Relaxed structures: TaSe2

Sheets with different numbers of (0001) layers were taken from layered TaSe2, stacked as in the bulk. Each sheet stands free in vacuum, and its atoms and in-plane lattice relaxed.

TaSe2 (P63mc), relaxed in PBE+D3(BJ) (GPAW):
{"group": "P6_3mc", "cell": {"a": 3.425, "c": 24.768}, "sites": [["Se", "2a", 0, 0, 0.0557], ["Se", "2a", 0, 0, 0.1912], ["Se", "2b", "1/3", "2/3", 0.304], ["Se", "2b", "1/3", "2/3", 0.4397], ["Ta", "2b", "1/3", "2/3", 0.6237], ["Ta", "2b", "1/3", "2/3", 0.8717]]}

A sheet of TaSe2 (P63mc), 1 layer, relaxed in PBE+D3(BJ) (GPAW):
3
Lattice="3.4352 0 0 -1.7176 2.975 0 0 0 16.357" pbc="T T F"
Se 0 0 6.498
Ta 1.718 0.992 8.181
Se 0 0 9.863

A sheet of TaSe2 (P63mc), 2 layers, relaxed in PBE+D3(BJ) (GPAW):
6
Lattice="3.428 0 0 -1.714 2.9687 0 0 0 22.5226" pbc="T T F"
Se 0 0 6.476
Ta 1.714 0.99 8.169
Se 0 0 9.842
Se 0 1.979 12.68
Ta 1.714 0.99 14.353
Se 0 1.979 16.046

A sheet of TaSe2 (P63mc), 3 layers, relaxed in PBE+D3(BJ) (GPAW):
9
Lattice="3.426 0 0 -1.713 2.967 0 0 0 28.7678" pbc="T T F"
Se 0 0 6.454
Ta 1.713 0.989 8.149
Se 0 0 9.822
Se 0 1.978 12.66
Ta 1.713 0.989 14.338
Se 0 1.978 16.023
Se 0 0 18.95
Ta 0 1.978 20.628
Se 0 0 22.317

A sheet of TaSe2 (P63mc), 4 layers, relaxed in PBE+D3(BJ) (GPAW):
12
Lattice="3.4246 0 0 -1.7123 2.9658 0 0 0 34.9334" pbc="T T F"
Se 0 0 6.442
Ta 1.712 0.989 8.139
Se 0 0 9.812
Se 0 1.977 12.648
Ta 1.712 0.989 14.328
Se 0 1.977 16.012
Se 0 0 18.926
Ta 0 1.977 20.611
Se 0 0 22.287
Se 1.712 0.989 25.117
Ta 0 1.977 26.79
Se 1.712 0.989 28.487
